Relaxed structures: Na2IrO3

Biaxial strain was applied to Na2IrO3 in the (001) plane. Positive strain is tensile. Indices refer to the conventional cell of the ordered crystal (C2/m). The atoms and the rest of the lattice relaxed, so that the only stress is the imposed one.

Na2IrO3 (C2/m), -1.5% biaxial strain in the (001) plane, spin-polarized, relaxed in PBE (VASP):
{"group": "C2/m", "cell": {"a": 5.457, "b": 9.427, "c": 5.688, "beta": 109.03}, "sites": [["Ir", "4g", 0, 0.3332, 0], ["Na", "2a", 0, 0, 0], ["Na", "2d", 0, 0.5, 0.5], ["Na", "4h", 0, 0.16, 0.5], ["O", "4i", 0.2047, 0.5, 0.2087], ["O", "8j", 0.2463, 0.3159, 0.7941]]}

Na2IrO3 (C2/m), -3% biaxial strain in the (001) plane, spin-polarized, relaxed in PBE (VASP):
{"group": "C2/m", "cell": {"a": 5.373, "b": 9.284, "c": 5.734, "beta": 108.49}, "sites": [["Ir", "4g", 0, 0.3333, 0], ["Na", "2a", 0, 0, 0], ["Na", "2d", 0, 0.5, 0.5], ["Na", "4h", 0, 0.1596, 0.5], ["O", "4i", 0.2077, 0.5, 0.2106], ["O", "8j", 0.2472, 0.3171, 0.7916]]}

Na2IrO3 (C2/m), -4.5% biaxial strain in the (001) plane, spin-polarized, relaxed in PBE (VASP):
{"group": "C2/m", "cell": {"a": 5.29, "b": 9.14, "c": 5.782, "beta": 107.95}, "sites": [["Ir", "4g", 0, 0.3333, 0], ["Na", "2a", 0, 0, 0], ["Na", "2d", 0, 0.5, 0.5], ["Na", "4h", 0, 0.1595, 0.5], ["O", "4i", 0.2107, 0.5, 0.2123], ["O", "8j", 0.248, 0.3186, 0.7891]]}

Na2IrO3 (C2/m), -4.5% biaxial strain in the (001) plane, other dimensions held, spin-polarized, relaxed in PBE (VASP):
{"group": "C2/m", "cell": {"a": 5.29, "b": 9.14, "c": 5.615, "beta": 108.73}, "sites": [["Ir", "4g", 0, 0.333, 0], ["Na", "2a", 0, 0, 0], ["Na", "2d", 0, 0.5, 0.5], ["Na", "4h", 0, 0.1582, 0.5], ["O", "4i", 0.214, 0.5, 0.2148], ["O", "8j", 0.247, 0.3199, 0.7854]]}
